InGaB3N5 (Cm)

This crystal was modelled from InGa4As5 (Imm2; itself made from GaAs by substitution) by replacing 75% of the Ga by B in an ordered pattern, then replacing As by N.

Method
We optimised the atoms and lattice with plane-wave r2SCAN in our DFT code, keeping the symmetry. We then ran the hybrid HSE06 (our DFT code) on the result. For comparison we relaxed it with PBEsol (our DFT code).

Computing times, on virtual CPUs of a shared AMD EPYC server
Method | k-points | One run
r2SCAN (our DFT code) | 9×9×9 | 2.2 min on 1 CPU
r2SCAN (VASP) | 9×9×9 | not given
PBEsol (our DFT code) | 9×9×9 | 93 s on 1 CPU
r2SCAN+SOC (our DFT code) | 9×9×9 | 2.4 min on 2 CPUs
TASK (VASP) | 9×9×9 | not given
HSE06 (our DFT code) | 9×9×9 | 84 s on 6 CPUs
One run is the wall time to compute the 10-atom cell from scratch, at fixed geometry with those k-points, plus any analysis of its bands, orbitals and charges, which differs between methods.

Structure
data_InGaB3N5
_symmetry_space_group_name_H-M 'Cm'
_symmetry_Int_Tables_number 8
_cell_length_a 14.729
_cell_length_b 2.821
_cell_length_c 4.209
_cell_angle_alpha 90
_cell_angle_beta 106.59
_cell_angle_gamma 90
loop_
_atom_site_label
_atom_site_fract_x
_atom_site_fract_y
_atom_site_fract_z
B1 0.8948 0 0.9101
B2 0.2992 0 0.3242
Ga1 0.7102 0 0.7079
B3 0.1034 0 0.0884
N1 0.3753 0 0.6798
N2 0.8162 0 0.117
N3 0.1988 0 0.3918
N4 0.6097 0 0.9006
N5 0 0 0.1387
In1 0.4924 0 0.4915

Properties
Band gap (eV): r2SCAN gives 2.63, HSE06 gives 3.40, PBEsol gives 2.08
Formation energy (eV/atom): r2SCAN gives −0.522, PBEsol gives −0.535
Volume per atom (Å³): r2SCAN gives 8.38, PBEsol gives 8.32
Harmonic-mean electron mass (m_e): HSE06 gives 0.494, PBEsol gives 0.502

In r2SCAN the gap is indirect; the valence edge is mainly N p; the conduction edge is mainly In s, N p and N s.

Stability
At 0 K, the machine-learned potential MACE-MPA-0 finds no imaginary vibration in a supercell of 80 atoms.